Relaxed structures: HgGa2S4

In HgGa2S4, every S atom was replaced by Se or Te. Each began in the structure of HgGa2S4, and the atoms and the lattice relaxed within its symmetry.

HgGa2S4 (I-4), relaxed in r2SCAN+D3(BJ) (GPAW):
{"group": "I-4", "cell": {"a": 5.561, "c": 10.223}, "sites": [["Ga", "2b", 0, 0, 0.5], ["Ga", "2d", 0, 0.5, 0.75], ["Hg", "2a", 0, 0, 0], ["S", "8g", 0.2272, 0.2311, 0.3617]]}

HgGa2S4 (I-4), relaxed in WC (SIESTA):
{"group": "I-4", "cell": {"a": 5.527, "c": 10.323}, "sites": [["Ga", "2b", 0, 0, 0.5], ["Ga", "2d", 0, 0.5, 0.75], ["Hg", "2a", 0, 0, 0], ["S", "8g", 0.2225, 0.2381, 0.3597]]}

HgGa2Se4 (I-4), relaxed in PBEsol (VASP):
{"group": "I-4", "cell": {"a": 5.728, "c": 10.813}, "sites": [["Ga", "2b", 0, 0, 0.5], ["Ga", "2d", 0, 0.5, 0.75], ["Hg", "2a", 0, 0, 0], ["Se", "8g", 0.2204, 0.244, 0.3589]]}

HgGa2Se4 (I-4), relaxed in LDA (GPAW):
{"group": "I-4", "cell": {"a": 5.646, "c": 10.741}, "sites": [["Ga", "2b", 0, 0, 0.5], ["Ga", "2d", 0, 0.5, 0.75], ["Hg", "2a", 0, 0, 0], ["Se", "8g", 0.2179, 0.2487, 0.358]]}

HgGa2Se4 (I-4), relaxed in r2SCAN+D3(BJ) (GPAW):
{"group": "I-4", "cell": {"a": 5.771, "c": 10.789}, "sites": [["Ga", "2b", 0, 0, 0.5], ["Ga", "2d", 0, 0.5, 0.75], ["Hg", "2a", 0, 0, 0], ["Se", "8g", 0.2227, 0.2393, 0.3599]]}

HgGa2Se4 (I-4), relaxed in WC (SIESTA):
{"group": "I-4", "cell": {"a": 5.775, "c": 10.903}, "sites": [["Ga", "2b", 0, 0, 0.5], ["Ga", "2d", 0, 0.5, 0.75], ["Hg", "2a", 0, 0, 0], ["Se", "8g", 0.2185, 0.2464, 0.3581]]}

HgGa2Te4 (I-4), relaxed in LDA (GPAW):
{"group": "I-4", "cell": {"a": 6.007, "c": 11.686}, "sites": [["Ga", "2b", 0, 0, 0.5], ["Ga", "2d", 0, 0.5, 0.75], ["Hg", "2a", 0, 0, 0], ["Te", "8g", 0.2176, 0.2566, 0.3592]]}

HgGa2Te4 (I-4), relaxed in r2SCAN+D3(BJ) (GPAW):
{"group": "I-4", "cell": {"a": 6.147, "c": 11.794}, "sites": [["Ga", "2b", 0, 0, 0.5], ["Ga", "2d", 0, 0.5, 0.75], ["Hg", "2a", 0, 0, 0], ["Te", "8g", 0.2225, 0.2478, 0.361]]}

HgGa2Te4 (I-4), relaxed in WC (SIESTA):
{"group": "I-4", "cell": {"a": 6.131, "c": 11.904}, "sites": [["Ga", "2b", 0, 0, 0.5], ["Ga", "2d", 0, 0.5, 0.75], ["Hg", "2a", 0, 0, 0], ["Te", "8g", 0.2171, 0.2563, 0.3588]]}

HgGa2Se4 (I-4), held on the lattice of HgGa2S4, relaxed in PBEsol (VASP):
{"group": "I-4", "cell": {"a": 5.511, "c": 10.231}, "sites": [["Ga", "2b", 0, 0, 0.5], ["Ga", "2d", 0, 0.5, 0.75], ["Hg", "2a", 0, 0, 0], ["Se", "8g", 0.2073, 0.2579, 0.3525]]}

HgGa2Se4 (I-4), held on the lattice of HgGa2S4, relaxed in LDA (GPAW):
{"group": "I-4", "cell": {"a": 5.442, "c": 10.203}, "sites": [["Ga", "2b", 0, 0, 0.5], ["Ga", "2d", 0, 0.5, 0.75], ["Hg", "2a", 0, 0, 0], ["Se", "8g", 0.2056, 0.2619, 0.3522]]}

HgGa2Se4 (I-4), held on the lattice of HgGa2S4, relaxed in r2SCAN+D3(BJ) (GPAW):
{"group": "I-4", "cell": {"a": 5.561, "c": 10.223}, "sites": [["Ga", "2b", 0, 0, 0.5], ["Ga", "2d", 0, 0.5, 0.75], ["Hg", "2a", 0, 0, 0], ["Se", "8g", 0.211, 0.2527, 0.354]]}

HgGa2Se4 (I-4), held on the lattice of HgGa2S4, relaxed in WC (SIESTA):
{"group": "I-4", "cell": {"a": 5.527, "c": 10.323}, "sites": [["Ga", "2b", 0, 0, 0.5], ["Ga", "2d", 0, 0.5, 0.75], ["Hg", "2a", 0, 0, 0], ["Se", "8g", 0.2052, 0.2601, 0.3521]]}
